Relaxed structures: Ag2CuSn

Biaxial strain was applied to Ag2CuSn in the (001) plane. Positive strain is tensile. Indices refer to the conventional cell of the ordered crystal (Pmn21). The atoms and the rest of the lattice relaxed, so that the only stress is the imposed one.

Ag2CuSn (Pmn21), relaxed in r2SCAN:
{"group": "Pmn2_1", "cell": {"a": 4.642, "b": 5.007, "c": 5.949}, "sites": [["Ag", "2a", 0, 0.3232, 0.4997], ["Ag", "2a", 0, 0.8434, 0.749], ["Cu", "2a", 0, 0.8265, 0.2514], ["Sn", "2a", 0, 0.3207, 0]]}

Ag2CuSn (Pmn21), -0.5% biaxial strain in the (001) plane, relaxed in r2SCAN:
{"group": "Pmn2_1", "cell": {"a": 4.619, "b": 4.983, "c": 5.988}, "sites": [["Ag", "2a", 0, 0.3228, 0.4998], ["Ag", "2a", 0, 0.8428, 0.7492], ["Cu", "2a", 0, 0.8259, 0.251], ["Sn", "2a", 0, 0.3201, 0]]}

Ag2CuSn (Pmn21), -0.5% biaxial strain in the (001) plane, relaxed in PBEsol:
{"group": "Pmn2_1", "cell": {"a": 4.58, "b": 4.954, "c": 5.897}, "sites": [["Ag", "2a", 0, 0.3229, 0.4999], ["Ag", "2a", 0, 0.8432, 0.7488], ["Cu", "2a", 0, 0.8289, 0.2516], ["Sn", "2a", 0, 0.3238, 0.9997]]}

Ag2CuSn (Pmn21), -1% biaxial strain in the (001) plane, relaxed in r2SCAN:
{"group": "Pmn2_1", "cell": {"a": 4.596, "b": 4.958, "c": 6.03}, "sites": [["Ag", "2a", 0, 0.3223, 0.5], ["Ag", "2a", 0, 0.8421, 0.7494], ["Cu", "2a", 0, 0.8253, 0.2506], ["Sn", "2a", 0, 0.3192, 0]]}

Ag2CuSn (Pmn21), -1% biaxial strain in the (001) plane, relaxed in PBEsol:
{"group": "Pmn2_1", "cell": {"a": 4.557, "b": 4.929, "c": 5.937}, "sites": [["Ag", "2a", 0, 0.3223, 0.5], ["Ag", "2a", 0, 0.8425, 0.749], ["Cu", "2a", 0, 0.8279, 0.2513], ["Sn", "2a", 0, 0.3229, 0.9997]]}

Ag2CuSn (Pmn21), -1.5% biaxial strain in the (001) plane, relaxed in r2SCAN:
{"group": "Pmn2_1", "cell": {"a": 4.572, "b": 4.933, "c": 6.075}, "sites": [["Ag", "2a", 0, 0.3218, 0.5002], ["Ag", "2a", 0, 0.8413, 0.7497], ["Cu", "2a", 0, 0.8245, 0.2502], ["Sn", "2a", 0, 0.318, 0.9999]]}

Ag2CuSn (Pmn21), -1.5% biaxial strain in the (001) plane, relaxed in PBEsol:
{"group": "Pmn2_1", "cell": {"a": 4.534, "b": 4.904, "c": 5.983}, "sites": [["Ag", "2a", 0, 0.3217, 0.5003], ["Ag", "2a", 0, 0.8414, 0.7493], ["Cu", "2a", 0, 0.8269, 0.2509], ["Sn", "2a", 0, 0.3215, 0.9995]]}

Ag2CuSn (Pmn21), -1.5% biaxial strain in the (001) plane, other dimensions held, relaxed in r2SCAN:
{"group": "Pmn2_1", "cell": {"a": 4.572, "b": 4.933, "c": 5.948}, "sites": [["Ag", "2a", 0, 0.3228, 0.4999], ["Ag", "2a", 0, 0.842, 0.7493], ["Cu", "2a", 0, 0.8252, 0.2508], ["Sn", "2a", 0, 0.3201, 0]]}

Ag2CuSn (Pmn21), -1.5% biaxial strain in the (001) plane, other dimensions held, relaxed in PBEsol:
{"group": "Pmn2_1", "cell": {"a": 4.534, "b": 4.904, "c": 5.858}, "sites": [["Ag", "2a", 0, 0.3232, 0.5], ["Ag", "2a", 0, 0.8426, 0.749], ["Cu", "2a", 0, 0.8278, 0.2514], ["Sn", "2a", 0, 0.3234, 0.9997]]}
